Relaxed structures: CoNiSi2

Films of CoNiSi2 with (100) faces were cut to different thicknesses. Each has the bulk's composition, and bare surfaces. Indices refer to the conventional cell of the ordered crystal (Pmn21). The in-plane lattice was held at the bulk's, and all atoms relaxed.

The (100) surface of CoNiSi2 (Pmn21), 4.7 Å film, relaxed in PBE (VASP):
12
Lattice="5.2213 0 0 0 5.8011 0 0 0 16.1594" pbc="T T F"
Si 4.87 0.288 6.625
Si 2.271 2.565 6.583
Ni 1.377 4.648 6.55
Co 3.951 4.057 6.66
Co 1.262 1.164 8.08
Ni 3.889 1.786 8.08
Si 0.33 3.337 8.08
Si 2.89 5.403 8.08
Si 4.87 0.288 9.535
Co 3.951 4.057 9.499
Si 2.271 2.565 9.577
Ni 1.377 4.648 9.609
